Rh5Mn (P-3m1)

This crystal was derived from Rh5Co (P-3m1) by replacing Co by Mn.

VASP relaxed the cell in PBEsol, with PBE PAW potentials (Mn_pv, Rh_pv), a 500 eV cutoff, Gaussian smearing of 0.1 eV. That geometry also served for r2SCAN (GPAW). A copy was also relaxed with the hybrid HSE06 (our DFT code) and the machine-learned potential SevenNet-l3i5.

Computing times, on virtual CPUs of a shared Intel Xeon server
Method | k-points | One run
PBEsol (VASP) | 17×17×3 | not given
r2SCAN (GPAW) | 17×17×3 | 12 min on 8 CPUs
HSE06 (our DFT code) | 14×14×3 | not given
SevenNet-l3i5 | n/a | under 1 s on 1 CPU
PBEsol+DMFT (w2dynamics) | 22×22×4 | not given
One run is the wall time to compute the 6-atom cell from scratch, at fixed geometry with those k-points, plus any analysis of its bands, orbitals and charges, which differs between methods. DMFT's k-points and times are for primitive cells, which can have fewer atoms, and one run covers its bands and all the iterations of its loop.

The formation energy's elemental references include antiferromagnetic fcc Mn. HSE06 tends to make a metal's bands too wide and its moments too large, so a GGA is often nearer to measurement. The density of states is a broadened average over interpolated bands, and can be 20% or more from the value at the Fermi level itself. The spins were started parallel, and another order may lie lower.

The crystal is trigonal (P-3m1). Its primitive cell in extended XYZ format, in Å:
6
Lattice="-1.3247 2.2945 0 -1.3247 -2.2945 0 0 0 12.9136" pbc="T T T"
Mn 0 0 0
Rh 0 0 6.457
Rh -1.325 -0.765 2.027
Rh -1.325 0.765 10.887
Rh -1.325 -0.765 8.638
Rh -1.325 0.765 4.276

Property | Method and value
Formation energy (eV/atom) | PBEsol gives −0.006, SevenNet-l3i5 gives −0.041
Spin moment per atom (μB) | PBEsol gives 0.18, HSE06 gives 0.65, r2SCAN gives 0.58
Volume per atom (Å³) | PBEsol gives 13.08, SevenNet-l3i5 gives 13.94
Bulk modulus (GPa) | SevenNet-l3i5 gives 182
Density of states at E_F (states/eV per atom) | PBEsol gives 1.26, HSE06 gives 0.73, r2SCAN gives 1.12
Highest phonon at Γ (cm⁻¹) | SevenNet-l3i5 gives 316

It has no band gap in PBEsol, and the states at the Fermi level are mainly Rh d and Mn d. It has none in HSE06 either. Dynamical mean-field theory (PBEsol+DMFT in w2dynamics; U = 6 eV and J = 0.76 eV on Mn d; U = 4.5 eV and J = 0.67 eV on Rh d) describes the paramagnet at 600 K. Such results depend on U and J. The paramagnet is a metal whose carriers scatter off the localised d electrons of Mn, so no mass enhancement is given. It has unscreened d moments of up to 3.0 μB.

At 0 K, PBEsol in our DFT code finds no imaginary vibration at the zone centre.